Trigonal TaCo2As2 from first principles

TaCo2As2 was derived from TaCo2P2 (P-3m1) by replacing P by As.

Structure relaxed by r2SCAN in our DFT code. Relaxed separately: the hybrid HSE06 (our DFT code) and PBEsol (our DFT code).

Computing times, on virtual CPUs of a shared AMD EPYC server
Method | k-points | One run
r2SCAN (our DFT code) | 12×12×6 | 48 s on 1 CPU
PBEsol (our DFT code) | 12×12×6 | 30 s on 1 CPU
rSCAN (VASP) | 12×12×6 | not given
MS0 (VASP) | 12×12×6 | not given
HSE06 (our DFT code) | 10×10×5 | 74 s on 4 CPUs
RPA@r2SCAN (VASP) | n/a | not given
PBEsol+DMFT (w2dynamics) | 14×14×8 | not given
One run is the wall time to compute the 5-atom cell from scratch, at fixed geometry with those k-points, plus any analysis of its bands, orbitals and charges, which differs between methods. The RPA's time for a cell covers about twenty starts of its program, on the primitive cell and several k-meshes, which count as one run. DMFT's k-points and times are for primitive cells, which can have fewer atoms, and one run covers its bands and all the iterations of its loop.

A machine-learned potential finds that this structure, once disturbed, distorts and gains at least 79 meV per atom. The properties listed below are for a state with no moment on Co. HSE06 tends to make a metal's bands too wide and its moments too large, so a GGA is often nearer to measurement. The density of states is a broadened average over interpolated bands, and can be 20% or more from the value at the Fermi level itself.

Formation energy (eV/atom): r2SCAN gives −0.156, HSE06 gives −0.050, PBEsol gives −0.251
Volume per atom (Å³): r2SCAN gives 14.65, HSE06 gives 14.39, PBEsol gives 14.46
Bulk modulus (GPa): HSE06 gives 201, PBEsol gives 193
Density of states at E_F (states/eV per atom): r2SCAN gives 0.59, HSE06 gives 0.38, PBEsol gives 0.64
Shear modulus (GPa): HSE06 gives 80, PBEsol gives 62
Debye temperature from elasticity (K): HSE06 gives 380, PBEsol gives 338

It has no band gap in r2SCAN, and the states at the Fermi level are mainly Co d and Ta d. It has none in HSE06 either. Dynamical mean-field theory (PBEsol+DMFT in w2dynamics; U = 7.3 eV and J = 0.88 eV on Co d; a static U of 2 eV on As p) describes the paramagnet at 600 K. Such results depend on U and J, and some true Mott insulators stay metals. The paramagnet is a Fermi liquid. It has a mass enhancement of 1.3 and no large unscreened d moment.

At 0 K, r2SCAN finds no imaginary vibration at the zone centre, though the machine-learned potential PET-OMat-S finds it unstable, with imaginary vibration in a supercell of 40 atoms (down to 47i cm⁻¹). The RPA's numerical error is about 5 meV per atom in a crystal with a clear gap and 15 in one without, or at times three times that, so it doesn't resolve smaller differences. Its formation energies count from magnetic elements whose own energies can be 0.1 to 0.2 eV per atom off. In RPA@r2SCAN (VASP), at the r2SCAN geometry, this crystal's formation energy from the elements is −0.161 eV/atom.

The crystal is trigonal (P-3m1). Its primitive cell in POSCAR format:
TaCo2As2
1.0
3.7818 0 0
-1.8909 3.2751 0
0 0 5.9157
As Co Ta
2 2 1
Direct
0.3333 0.6667 0.7412
0.6667 0.3333 0.2588
0.3333 0.6667 0.3529
0.6667 0.3333 0.6471
0 0 0